Relaxed structures: TiWN

In TiWN, one W atom in 9 was replaced by Mn, Mo or Ta. All runs used one cell of 27 atoms, in which the atoms and the lattice relaxed.

Mn substituting for W in TiWN (P3m1), 1 in 9, spin-polarized, relaxed in PBEsol (Quantum ESPRESSO):
{"group": "R3m", "cell": {"a": 8.911, "c": 13.906}, "sites": [["Mn", "3a", 0, 0, 0.866], ["N", "9b", 0.221, 0.1105, 0.9454], ["N", "9b", 0.2219, 0.4438, 0.2801], ["N", "9b", 0.2222, 0.4444, 0.9463], ["Ti", "9b", 0.1101, 0.2202, 0.0254], ["Ti", "9b", 0.1107, 0.2215, 0.6956], ["Ti", "9b", 0.111, 0.2221, 0.3611], ["W", "3a", 0, 0, 0.1913], ["W", "3a", 0, 0, 0.5261], ["W", "18c", 0.0015, 0.3339, 0.5259]]}

Mo substituting for W in TiWN (P3m1), 1 in 9, relaxed in PBEsol (Quantum ESPRESSO):
{"group": "R3m", "cell": {"a": 8.944, "c": 13.947}, "sites": [["Mo", "3a", 0, 0, 0.1947], ["N", "9b", 0.2211, 0.4422, 0.9469], ["N", "9b", 0.2222, 0.4443, 0.6134], ["N", "9b", 0.2222, 0.1111, 0.6132], ["Ti", "9b", 0.1109, 0.2217, 0.3597], ["Ti", "9b", 0.111, 0.222, 0.0275], ["Ti", "9b", 0.1111, 0.2222, 0.6939], ["W", "3a", 0, 0, 0.5258], ["W", "3a", 0, 0, 0.8595], ["W", "18c", 0.0001, 0.3337, 0.526]]}

Ta substituting for W in TiWN (P3m1), 1 in 9, relaxed in PBEsol (Quantum ESPRESSO):
{"group": "R3m", "cell": {"a": 8.946, "c": 14.014}, "sites": [["N", "9b", 0.221, 0.1105, 0.9466], ["N", "9b", 0.2218, 0.1109, 0.2805], ["N", "9b", 0.222, 0.111, 0.6138], ["Ta", "3a", 0, 0, 0.8574], ["Ti", "9b", 0.1099, 0.555, 0.3591], ["Ti", "9b", 0.1107, 0.5554, 0.0278], ["Ti", "9b", 0.1109, 0.5554, 0.6945], ["W", "3a", 0, 0, 0.1927], ["W", "3a", 0, 0, 0.5263], ["W", "18c", 0.0009, 0.3357, 0.8594]]}
